Relaxed structures: SrBi2O4

Hydrostatic pressure was applied to SrBi2O4. The atoms and the lattice relaxed at each pressure.

SrBi2O4 (C2/m), relaxed in r2SCAN+D3(BJ) (VASP):
{"group": "C2/m", "cell": {"a": 19.246, "b": 4.338, "c": 6.006, "beta": 93.55}, "sites": [["Bi", "4i", 0.075, 0.5, 0.2753], ["Bi", "4i", 0.1005, 0, 0.813], ["O", "4i", 0.091, 0, 0.1722], ["O", "4i", 0.0931, 0.5, 0.9263], ["O", "4i", 0.1734, 0.5, 0.4227], ["O", "4i", 0.2052, 0, 0.8507], ["Sr", "4i", 0.235, 0, 0.2606]]}

SrBi2O4 (C2/m), at 1 GPa, relaxed in r2SCAN+D3(BJ) (VASP):
{"group": "C2/m", "cell": {"a": 19.03, "b": 4.324, "c": 5.892, "beta": 92.83}, "sites": [["Bi", "4i", 0.072, 0.5, 0.2742], ["Bi", "4i", 0.1012, 0, 0.8032], ["O", "4i", 0.0893, 0, 0.1699], ["O", "4i", 0.0934, 0.5, 0.9208], ["O", "4i", 0.1704, 0.5, 0.4299], ["O", "4i", 0.2068, 0, 0.8456], ["Sr", "4i", 0.2331, 0, 0.2629]]}

SrBi2O4 (C2/m), at 1 GPa, relaxed in rev-vdW-DF2 (VASP):
{"group": "C2/m", "cell": {"a": 19.027, "b": 4.351, "c": 5.945, "beta": 92.87}, "sites": [["Bi", "4i", 0.0712, 0.5, 0.2756], ["Bi", "4i", 0.1007, 0, 0.8035], ["O", "4i", 0.0887, 0, 0.1714], ["O", "4i", 0.0902, 0.5, 0.9194], ["O", "4i", 0.1709, 0.5, 0.431], ["O", "4i", 0.2073, 0, 0.8483], ["Sr", "4i", 0.2328, 0, 0.2624]]}

SrBi2O4 (C2/m), at 2 GPa, relaxed in r2SCAN+D3(BJ) (VASP):
{"group": "C2/m", "cell": {"a": 18.864, "b": 4.311, "c": 5.82, "beta": 92.5}, "sites": [["Bi", "4i", 0.0701, 0.5, 0.2732], ["Bi", "4i", 0.1013, 0, 0.7964], ["O", "4i", 0.0881, 0, 0.1682], ["O", "4i", 0.0935, 0.5, 0.9174], ["O", "4i", 0.1686, 0.5, 0.4341], ["O", "4i", 0.2077, 0, 0.8421], ["Sr", "4i", 0.2319, 0, 0.2641]]}

SrBi2O4 (C2/m), at 2 GPa, relaxed in rev-vdW-DF2 (VASP):
{"group": "C2/m", "cell": {"a": 18.859, "b": 4.337, "c": 5.86, "beta": 92.41}, "sites": [["Bi", "4i", 0.069, 0.5, 0.2747], ["Bi", "4i", 0.1012, 0, 0.7956], ["O", "4i", 0.0876, 0, 0.1696], ["O", "4i", 0.0903, 0.5, 0.9154], ["O", "4i", 0.1687, 0.5, 0.4367], ["O", "4i", 0.2085, 0, 0.8444], ["Sr", "4i", 0.2314, 0, 0.2641]]}

SrBi2O4 (C2/m), at 3 GPa, relaxed in r2SCAN+D3(BJ) (VASP):
{"group": "C2/m", "cell": {"a": 18.725, "b": 4.299, "c": 5.765, "beta": 92.28}, "sites": [["Bi", "4i", 0.0686, 0.5, 0.2725], ["Bi", "4i", 0.1015, 0, 0.7912], ["O", "4i", 0.0872, 0, 0.1669], ["O", "4i", 0.0939, 0.5, 0.9151], ["O", "4i", 0.1672, 0.5, 0.4378], ["O", "4i", 0.2084, 0, 0.8393], ["Sr", "4i", 0.231, 0, 0.2651]]}

SrBi2O4 (C2/m), at 3 GPa, relaxed in rev-vdW-DF2 (VASP):
{"group": "C2/m", "cell": {"a": 18.705, "b": 4.323, "c": 5.809, "beta": 92.2}, "sites": [["Bi", "4i", 0.0675, 0.5, 0.2743], ["Bi", "4i", 0.1012, 0, 0.7906], ["O", "4i", 0.0866, 0, 0.1685], ["O", "4i", 0.0904, 0.5, 0.9134], ["O", "4i", 0.1675, 0.5, 0.4404], ["O", "4i", 0.2092, 0, 0.842], ["Sr", "4i", 0.2306, 0, 0.2648]]}
